Relaxed structures from a DFT study of interstitial Au in MoS2 (P63/mmc)

They can include metastable forms and reference structures, such as a clean host or a free molecule. Learned potentials proposed many of the starting structures, and made any amorphous part.

A periodic cell (AuMo18S36, net moment 1 μB), relaxed in HSE06:
55
Lattice="9.5196 0 0 4.7598 8.2442 0 0 0 12.4361" pbc="T T T"
Au 9.516 0.003 0.045
S 4.768 0.932 1.748
S 3.192 3.663 1.749
S 9.523 3.657 1.737
S 7.928 6.418 1.738
S 11.116 6.418 1.738
S 1.611 0.929 1.782
S 7.917 0.929 1.786
S 6.338 3.661 1.753
S 4.762 6.395 1.782
Mo 3.192 1.84 3.303
Mo 6.332 1.839 3.31
Mo 9.521 1.837 3.298
Mo 4.76 4.565 3.31
Mo 7.933 4.577 3.268
Mo 11.108 4.573 3.266
Mo 6.353 7.325 3.299
Mo 9.517 7.331 3.267
Mo 12.685 7.324 3.302
S 1.598 0.923 4.825
S 4.763 0.906 4.823
S 7.933 0.921 4.828
S 3.17 3.671 4.824
S 6.359 3.673 4.825
S 9.524 3.678 4.803
S 4.765 6.411 4.828
S 7.949 6.406 4.804
S 11.093 6.403 4.803
S 3.191 1.844 7.724
S 6.335 1.841 7.723
S 9.519 1.836 7.699
S 4.76 4.569 7.724
S 7.925 4.574 7.702
S 11.114 4.576 7.703
S 6.35 7.326 7.699
S 9.52 7.341 7.704
S 12.686 7.324 7.702
Mo 1.599 0.923 9.226
Mo 7.93 0.922 9.228
Mo 9.523 3.682 9.217
Mo 4.763 6.41 9.229
Mo 7.951 6.408 9.218
Mo 11.092 6.407 9.223
Mo 4.768 0.916 9.26
Mo 3.176 3.674 9.261
Mo 6.351 3.67 9.259
S 9.523 1.852 10.745
S 6.367 7.319 10.742
S 12.672 7.317 10.744
S 3.168 1.829 10.789
S 6.356 1.829 10.79
S 4.761 4.59 10.79
S 7.946 4.586 10.774
S 11.092 4.584 10.778
S 9.516 7.315 10.779

A periodic cell (AuMo18S36, charge -1), relaxed in HSE06:
55
Lattice="9.5196 0 0 4.7598 8.2442 0 0 0 12.4361" pbc="T T T"
Au 9.512 0.003 0.045
S 9.522 3.657 1.739
S 7.928 6.415 1.741
S 11.113 6.415 1.743
S 1.62 0.932 1.777
S 4.769 0.936 1.755
S 7.914 0.927 1.782
S 3.199 3.661 1.757
S 6.33 3.657 1.765
S 4.759 6.398 1.774
Mo 3.196 1.842 3.322
Mo 6.334 1.839 3.329
Mo 9.523 1.833 3.295
Mo 4.761 4.571 3.331
Mo 7.929 4.573 3.272
Mo 11.111 4.566 3.27
Mo 6.351 7.33 3.296
Mo 9.512 7.335 3.272
Mo 12.688 7.327 3.302
S 1.595 0.922 4.83
S 4.765 0.901 4.836
S 7.94 0.92 4.835
S 3.169 3.675 4.837
S 6.357 3.674 4.837
S 9.524 3.675 4.802
S 4.766 6.42 4.835
S 7.947 6.405 4.806
S 11.091 6.401 4.803
S 3.194 1.846 7.724
S 6.338 1.842 7.721
S 9.518 1.826 7.692
S 4.761 4.572 7.725
S 7.926 4.574 7.691
S 11.115 4.572 7.689
S 6.344 7.327 7.693
S 9.518 7.346 7.691
S 12.689 7.325 7.697
Mo 1.597 0.92 9.226
Mo 7.933 0.917 9.231
Mo 9.523 3.677 9.196
Mo 4.761 6.414 9.232
Mo 7.949 6.408 9.199
Mo 11.087 6.405 9.204
Mo 4.772 0.912 9.255
Mo 3.173 3.681 9.257
Mo 6.355 3.673 9.255
S 6.369 7.322 10.747
S 12.663 7.313 10.748
S 3.172 1.832 10.784
S 6.356 1.831 10.786
S 9.527 1.85 10.753
S 4.762 4.59 10.788
S 7.955 4.59 10.762
S 11.085 4.586 10.77
S 9.514 7.311 10.772

A periodic cell (AuMo18S36, charge +1), relaxed in DD-RSH-CAM:
55
Lattice="9.5196 0 0 4.7598 8.2442 0 0 0 12.4361" pbc="T T T"
Au 3.147 1.82 0.308
S 1.442 0.835 1.723
S 4.895 0.848 1.721
S 7.931 0.923 1.715
S 6.355 3.67 1.713
S 9.516 3.667 1.71
S 3.18 3.816 1.72
S 4.763 6.408 1.714
S 7.933 6.41 1.709
S 11.106 6.412 1.71
Mo 3.166 1.826 3.18
Mo 7.934 4.581 3.24
Mo 12.688 7.324 3.246
Mo 6.363 1.842 3.26
Mo 9.491 1.84 3.261
Mo 4.777 4.588 3.259
Mo 11.086 4.591 3.253
Mo 6.339 7.299 3.259
Mo 9.52 7.304 3.253
S 1.608 0.928 4.747
S 4.736 0.929 4.745
S 3.172 3.637 4.745
S 7.93 0.911 4.791
S 6.362 3.674 4.787
S 9.513 3.671 4.785
S 4.755 6.411 4.79
S 7.935 6.406 4.784
S 11.108 6.413 4.787
S 3.175 1.833 7.647
S 6.377 1.844 7.669
S 9.491 1.84 7.669
S 4.786 4.598 7.669
S 7.936 4.582 7.704
S 11.083 4.598 7.667
S 6.339 7.298 7.668
S 9.525 7.299 7.667
S 12.692 7.326 7.702
Mo 1.553 0.897 9.157
Mo 4.804 0.896 9.16
Mo 7.937 0.924 9.224
Mo 3.177 3.713 9.16
Mo 6.348 3.666 9.223
Mo 9.531 3.664 9.222
Mo 4.769 6.412 9.224
Mo 7.938 6.424 9.221
Mo 11.103 6.411 9.222
S 3.173 1.831 10.538
S 6.335 1.82 10.743
S 9.533 1.818 10.742
S 4.745 4.574 10.743
S 11.121 4.576 10.744
S 6.342 7.344 10.742
S 9.525 7.341 10.744
S 7.936 4.581 10.757
S 12.691 7.325 10.758

A periodic cell (AuMo18S36, net moment 1 μB), relaxed in DD-RSH-CAM:
55
Lattice="9.5196 0 0 4.7598 8.2442 0 0 0 12.4361" pbc="T T T"
Au 9.516 0.003 0.045
S 9.523 3.657 1.741
S 7.928 6.418 1.741
S 11.116 6.418 1.742
S 1.613 0.93 1.79
S 4.768 0.932 1.752
S 7.915 0.93 1.794
S 3.192 3.663 1.753
S 6.338 3.661 1.757
S 4.762 6.393 1.789
Mo 3.193 1.841 3.307
Mo 6.332 1.84 3.314
Mo 9.521 1.838 3.303
Mo 4.761 4.564 3.314
Mo 7.932 4.577 3.271
Mo 11.108 4.573 3.269
Mo 6.354 7.325 3.303
Mo 9.516 7.331 3.27
Mo 12.684 7.323 3.306
S 1.598 0.923 4.828
S 4.763 0.906 4.826
S 7.933 0.922 4.832
S 3.17 3.672 4.827
S 6.359 3.673 4.829
S 9.524 3.679 4.805
S 4.765 6.411 4.831
S 7.95 6.406 4.807
S 11.093 6.403 4.806
S 3.191 1.844 7.721
S 6.334 1.841 7.72
S 9.519 1.836 7.696
S 4.76 4.568 7.722
S 7.924 4.574 7.699
S 11.114 4.575 7.7
S 6.351 7.325 7.696
S 9.52 7.341 7.701
S 12.686 7.324 7.699
Mo 1.6 0.923 9.221
Mo 7.93 0.922 9.224
Mo 9.523 3.683 9.213
Mo 4.763 6.41 9.225
Mo 7.952 6.407 9.214
Mo 11.091 6.406 9.219
Mo 4.768 0.916 9.257
Mo 3.176 3.674 9.258
Mo 6.352 3.67 9.256
S 9.523 1.854 10.737
S 6.369 7.318 10.734
S 12.67 7.316 10.736
S 3.168 1.829 10.785
S 6.356 1.829 10.786
S 4.761 4.59 10.786
S 7.946 4.586 10.77
S 11.092 4.584 10.774
S 9.516 7.315 10.775

A periodic cell (AuMo18S36, charge -1), relaxed in DD-RSH-CAM:
55
Lattice="9.5196 0 0 4.7598 8.2442 0 0 0 12.4361" pbc="T T T"
Au 9.512 0.003 0.045
S 9.522 3.657 1.743
S 7.928 6.415 1.745
S 11.113 6.415 1.747
S 1.621 0.933 1.785
S 4.77 0.936 1.758
S 7.913 0.927 1.79
S 3.2 3.661 1.76
S 6.33 3.657 1.768
S 4.759 6.396 1.782
Mo 3.197 1.842 3.325
Mo 6.333 1.84 3.333
Mo 9.522 1.833 3.3
Mo 4.761 4.57 3.334
Mo 7.929 4.573 3.275
Mo 11.111 4.566 3.273
Mo 6.352 7.33 3.301
Mo 9.512 7.335 3.275
Mo 12.687 7.327 3.307
S 1.595 0.923 4.833
S 4.765 0.901 4.838
S 7.939 0.921 4.838
S 3.169 3.675 4.84
S 6.357 3.674 4.839
S 9.524 3.676 4.804
S 4.766 6.42 4.838
S 7.947 6.404 4.809
S 11.09 6.4 4.806
S 3.195 1.847 7.721
S 6.337 1.842 7.719
S 9.518 1.827 7.689
S 4.761 4.571 7.723
S 7.926 4.574 7.688
S 11.115 4.572 7.687
S 6.344 7.327 7.689
S 9.518 7.346 7.689
S 12.689 7.324 7.693
Mo 1.598 0.921 9.22
Mo 7.933 0.917 9.226
Mo 9.523 3.677 9.192
Mo 4.762 6.414 9.228
Mo 7.95 6.408 9.195
Mo 11.086 6.404 9.201
Mo 4.772 0.912 9.252
Mo 3.173 3.681 9.254
Mo 6.355 3.674 9.252
S 9.527 1.851 10.745
S 6.37 7.321 10.739
S 12.662 7.312 10.741
S 3.172 1.832 10.78
S 6.356 1.831 10.782
S 4.762 4.59 10.784
S 7.955 4.59 10.759
S 11.084 4.586 10.766
S 9.514 7.311 10.769

A periodic cell (AuMo18S36, charge +1), relaxed in DD-RSH-CAM:
55
Lattice="9.5196 0 0 4.7598 8.2442 0 0 0 12.4361" pbc="T T T"
S 1.574 0.93 1.694
S 4.771 0.928 1.693
S 9.524 3.649 1.694
S 3.175 3.667 1.679
S 6.341 3.651 1.692
S 4.745 6.416 1.692
S 7.93 6.411 1.679
S 11.121 6.418 1.693
S 7.933 0.917 1.898
Mo 3.169 1.825 3.212
Mo 4.763 4.581 3.214
Mo 7.928 4.569 3.215
Mo 11.097 4.58 3.212
Mo 6.335 7.329 3.214
Mo 9.518 7.327 3.213
Mo 6.302 1.852 3.276
Mo 9.553 1.852 3.279
Mo 12.689 7.279 3.276
S 3.174 3.666 4.734
S 7.93 6.411 4.732
S 1.616 0.908 4.767
S 4.73 0.904 4.767
S 7.931 0.916 4.789
S 6.341 3.693 4.769
S 9.527 3.694 4.768
S 4.783 6.394 4.769
S 11.08 6.394 4.767
S 3.176 1.837 7.646
S 4.758 4.58 7.65
S 11.111 4.581 7.646
S 9.504 7.319 7.65
S 6.37 1.82 7.692
S 9.498 1.82 7.689
S 7.93 4.587 7.652
S 6.353 7.321 7.652
S 12.694 7.355 7.692
Mo 1.615 0.908 9.175
Mo 4.743 0.906 9.176
Mo 3.178 3.668 9.19
Mo 6.346 3.688 9.183
Mo 9.527 3.693 9.177
Mo 4.78 6.402 9.183
Mo 7.932 6.411 9.196
Mo 11.089 6.404 9.177
Mo 7.94 0.922 9.256
S 3.175 1.825 10.721
S 6.212 1.9 10.715
S 9.664 1.913 10.713
S 4.76 4.58 10.726
S 7.933 4.583 10.727
S 11.103 4.584 10.722
S 12.686 7.176 10.716
S 6.35 7.325 10.726
S 9.511 7.322 10.723
Au 7.959 0.928 12.128

A periodic cell (AuMo18S36, charge +1), relaxed in r2SCAN+rVV10:
55
Lattice="9.5196 0 0 4.7598 8.2442 0 0 0 12.4361" pbc="T T T"
S 3.175 3.668 1.647
S 7.931 6.412 1.647
S 1.575 0.93 1.664
S 4.771 0.927 1.663
S 6.343 3.653 1.661
S 9.524 3.65 1.664
S 4.747 6.417 1.662
S 11.12 6.419 1.663
S 7.934 0.918 1.878
Mo 3.171 1.826 3.204
Mo 4.762 4.582 3.207
Mo 7.93 4.572 3.207
Mo 11.099 4.581 3.205
Mo 6.339 7.329 3.207
Mo 9.518 7.327 3.206
Mo 6.302 1.854 3.268
Mo 9.556 1.854 3.272
Mo 12.69 7.278 3.268
S 7.931 6.412 4.749
S 1.615 0.908 4.782
S 4.732 0.905 4.782
S 7.932 0.916 4.801
S 3.174 3.666 4.751
S 6.342 3.692 4.783
S 9.526 3.694 4.783
S 4.782 6.396 4.783
S 11.082 6.396 4.782
S 3.176 1.837 7.631
S 4.758 4.579 7.635
S 7.93 4.585 7.637
S 11.11 4.58 7.632
S 6.351 7.321 7.636
S 9.504 7.319 7.634
S 6.368 1.821 7.676
S 9.498 1.82 7.673
S 12.694 7.352 7.676
Mo 1.613 0.906 9.182
Mo 4.742 0.903 9.184
Mo 3.177 3.667 9.198
Mo 6.346 3.688 9.192
Mo 9.524 3.693 9.184
Mo 4.779 6.402 9.191
Mo 7.93 6.41 9.205
Mo 11.086 6.404 9.184
Mo 7.938 0.921 9.254
S 6.21 1.899 10.746
S 9.665 1.913 10.743
S 12.684 7.175 10.747
S 3.175 1.825 10.751
S 4.759 4.579 10.756
S 7.932 4.582 10.76
S 11.102 4.584 10.752
S 6.349 7.324 10.759
S 9.51 7.322 10.755
Au 7.963 0.927 12.123
